Relaxed structures: Fe9O10

In Fe9O10, every Fe atom was replaced by Ru or Os. Each began in the structure of Fe9O10, and the atoms and the lattice relaxed within its symmetry.

Fe9O10 (P-1), spin-polarized, not the ground state, relaxed in r2SCAN:
{"group": "P-1", "cell": {"a": 5.126, "b": 6.014, "c": 6.769, "alpha": 102.75, "beta": 96.38, "gamma": 107.83}, "sites": [["Fe", "1a", 0, 0, 0], ["Fe", "2i", 0.1964, 0.4067, 0.3735], ["Fe", "2i", 0.1995, 0.8806, 0.3841], ["Fe", "2i", 0.3573, 0.7858, 0.8063], ["Fe", "2i", 0.4384, 0.315, 0.7926], ["O", "2i", 0.103, 0.9618, 0.6978], ["O", "2i", 0.1089, 0.4366, 0.6758], ["O", "2i", 0.3132, 0.3331, 0.0936], ["O", "2i", 0.3164, 0.867, 0.1032], ["O", "2i", 0.4926, 0.2383, 0.4801]]}

Fe9O10 (P-1), spin-polarized, not the ground state, relaxed in PBEsol:
{"group": "P-1", "cell": {"a": 5.151, "b": 5.948, "c": 6.673, "alpha": 102.66, "beta": 97.42, "gamma": 106.98}, "sites": [["Fe", "1a", 0, 0, 0], ["Fe", "2i", 0.1954, 0.4089, 0.3804], ["Fe", "2i", 0.1993, 0.8816, 0.3851], ["Fe", "2i", 0.3777, 0.7896, 0.8075], ["Fe", "2i", 0.4196, 0.314, 0.8045], ["O", "2i", 0.1019, 0.9548, 0.6958], ["O", "2i", 0.1099, 0.442, 0.6826], ["O", "2i", 0.3036, 0.3378, 0.095], ["O", "2i", 0.3098, 0.8634, 0.1037], ["O", "2i", 0.4896, 0.2446, 0.4911]]}

Ru9O10 (P-1), unstable to distortion according to a learned potential, relaxed in PBEsol:
{"group": "P-1", "cell": {"a": 5.294, "b": 5.432, "c": 7.783, "alpha": 104.65, "beta": 98.38, "gamma": 103.77}, "sites": [["O", "2i", 0.0309, 0.8101, 0.3835], ["O", "2i", 0.1414, 0.6797, 0.9612], ["O", "2i", 0.1786, 0.392, 0.3788], ["O", "2i", 0.3416, 0.2829, 0.0896], ["O", "2i", 0.4364, 0.1956, 0.6065], ["Ru", "1a", 0, 0, 0], ["Ru", "2i", 0.1502, 0.8976, 0.6626], ["Ru", "2i", 0.2054, 0.6012, 0.2089], ["Ru", "2i", 0.299, 0.4715, 0.7705], ["Ru", "2i", 0.3842, 0.1472, 0.3124]]}

Os9O10 (P-1), relaxed in PBEsol:
{"group": "P-1", "cell": {"a": 5.211, "b": 5.383, "c": 8.311, "alpha": 100.56, "beta": 91.49, "gamma": 109.18}, "sites": [["O", "2i", 0.2206, 0.8543, 0.4405], ["O", "2i", 0.2285, 0.3698, 0.4258], ["O", "2i", 0.2619, 0.8048, 0.0535], ["O", "2i", 0.2712, 0.3593, 0.0202], ["O", "2i", 0.3584, 0.2484, 0.7087], ["Os", "1a", 0, 0, 0], ["Os", "2i", 0.1648, 0.8422, 0.682], ["Os", "2i", 0.2107, 0.5737, 0.2508], ["Os", "2i", 0.3137, 0.5653, 0.8406], ["Os", "2i", 0.3149, 0.0943, 0.2715]]}

Os9O10 (P-1), held on the lattice of Fe9O10, relaxed in r2SCAN:
{"group": "P-1", "cell": {"a": 5.126, "b": 6.013, "c": 6.767, "alpha": 102.73, "beta": 96.39, "gamma": 107.82}, "sites": [["O", "2i", 0.1277, 0.2577, 0.8635], ["O", "2i", 0.2739, 0.4588, 0.6301], ["O", "2i", 0.2877, 0.9522, 0.6835], ["O", "2i", 0.3034, 0.122, 0.4028], ["O", "2i", 0.3034, 0.8608, 0.0391], ["Os", "1a", 0, 0, 0], ["Os", "2i", 0.1041, 0.7833, 0.392], ["Os", "2i", 0.1555, 0.378, 0.3217], ["Os", "2i", 0.4848, 0.6791, 0.1994], ["Os", "2i", 0.4928, 0.7822, 0.8106]]}

Os9O10 (P-1), held on the lattice of Fe9O10, relaxed in PBEsol:
{"group": "P-1", "cell": {"a": 5.151, "b": 5.947, "c": 6.672, "alpha": 102.64, "beta": 97.39, "gamma": 107.01}, "sites": [["O", "2i", 0.124, 0.2617, 0.8675], ["O", "2i", 0.265, 0.4569, 0.6332], ["O", "2i", 0.2875, 0.9614, 0.6904], ["O", "2i", 0.3029, 0.8624, 0.0391], ["O", "2i", 0.318, 0.1275, 0.4083], ["Os", "1a", 0, 0, 0], ["Os", "2i", 0.1092, 0.7888, 0.3945], ["Os", "2i", 0.1609, 0.3793, 0.3235], ["Os", "2i", 0.4864, 0.6758, 0.1953], ["Os", "2i", 0.4896, 0.7806, 0.8104]]}
